Relaxed structures: AlB7N8

In AlB7N8, every N atom was replaced by P or As. Each began in the structure of AlB7N8, and the atoms and the lattice relaxed within its symmetry.

AlB7N8 (Pmm2), unstable to distortion according to a learned potential, relaxed in r2SCAN+D3(BJ) (VASP):
{"group": "Pmm2", "cell": {"a": 2.558, "b": 6.636, "c": 9.011}, "sites": [["Al", "1a", 0, 0, 0.4917], ["B", "1a", 0, 0, 0.9948], ["B", "1b", 0, 0.5, 0.0044], ["B", "1b", 0, 0.5, 0.5063], ["B", "1c", 0.5, 0, 0.2254], ["B", "1c", 0.5, 0, 0.7632], ["B", "1d", 0.5, 0.5, 0.254], ["B", "1d", 0.5, 0.5, 0.7553], ["N", "1a", 0, 0, 0.3], ["N", "1a", 0, 0, 0.8397], ["N", "1b", 0, 0.5, 0.1712], ["N", "1b", 0, 0.5, 0.6714], ["N", "1c", 0.5, 0, 0.0697], ["N", "1c", 0.5, 0, 0.61], ["N", "1d", 0.5, 0.5, 0.4217], ["N", "1d", 0.5, 0.5, 0.9212]]}

AlB7N8 (Pmm2), unstable to distortion according to a learned potential, relaxed in PBE+D3(BJ) (VASP):
{"group": "Pmm2", "cell": {"a": 2.566, "b": 6.625, "c": 9.043}, "sites": [["Al", "1a", 0, 0, 0.4906], ["B", "1a", 0, 0, 0.994], ["B", "1b", 0, 0.5, 0.0053], ["B", "1b", 0, 0.5, 0.5072], ["B", "1c", 0.5, 0, 0.2242], ["B", "1c", 0.5, 0, 0.7628], ["B", "1d", 0.5, 0.5, 0.255], ["B", "1d", 0.5, 0.5, 0.7562], ["N", "1a", 0, 0, 0.2985], ["N", "1a", 0, 0, 0.8389], ["N", "1b", 0, 0.5, 0.1721], ["N", "1b", 0, 0.5, 0.6723], ["N", "1c", 0.5, 0, 0.0686], ["N", "1c", 0.5, 0, 0.6096], ["N", "1d", 0.5, 0.5, 0.4225], ["N", "1d", 0.5, 0.5, 0.9221]]}

AlB7P8 (Pmm2), unstable to distortion according to a learned potential, relaxed in PBE+D3(BJ) (VASP):
{"group": "Pmm2", "cell": {"a": 3.249, "b": 6.839, "c": 11.519}, "sites": [["Al", "1a", 0, 0, 0.4918], ["B", "1a", 0, 0, 0.9988], ["B", "1b", 0, 0.5, 0.002], ["B", "1b", 0, 0.5, 0.5026], ["B", "1c", 0.5, 0, 0.2293], ["B", "1c", 0.5, 0, 0.7687], ["B", "1d", 0.5, 0.5, 0.2514], ["B", "1d", 0.5, 0.5, 0.7526], ["P", "1a", 0, 0, 0.3025], ["P", "1a", 0, 0, 0.8424], ["P", "1b", 0, 0.5, 0.1677], ["P", "1b", 0, 0.5, 0.6684], ["P", "1c", 0.5, 0, 0.0728], ["P", "1c", 0.5, 0, 0.6129], ["P", "1d", 0.5, 0.5, 0.4177], ["P", "1d", 0.5, 0.5, 0.9182]]}

AlB7As8 (Pmm2), unstable to distortion according to a learned potential, relaxed in PBE+D3(BJ) (VASP):
{"group": "Pmm2", "cell": {"a": 3.432, "b": 7.061, "c": 12.105}, "sites": [["Al", "1a", 0, 0, 0.4934], ["As", "1a", 0, 0, 0.3056], ["As", "1a", 0, 0, 0.8415], ["As", "1b", 0, 0.5, 0.1675], ["As", "1b", 0, 0.5, 0.6683], ["As", "1c", 0.5, 0, 0.0737], ["As", "1c", 0.5, 0, 0.6102], ["As", "1d", 0.5, 0.5, 0.4175], ["As", "1d", 0.5, 0.5, 0.918], ["B", "1a", 0, 0, 0.999], ["B", "1b", 0, 0.5, 0.0017], ["B", "1b", 0, 0.5, 0.5023], ["B", "1c", 0.5, 0, 0.2313], ["B", "1c", 0.5, 0, 0.7669], ["B", "1d", 0.5, 0.5, 0.2511], ["B", "1d", 0.5, 0.5, 0.7522]]}
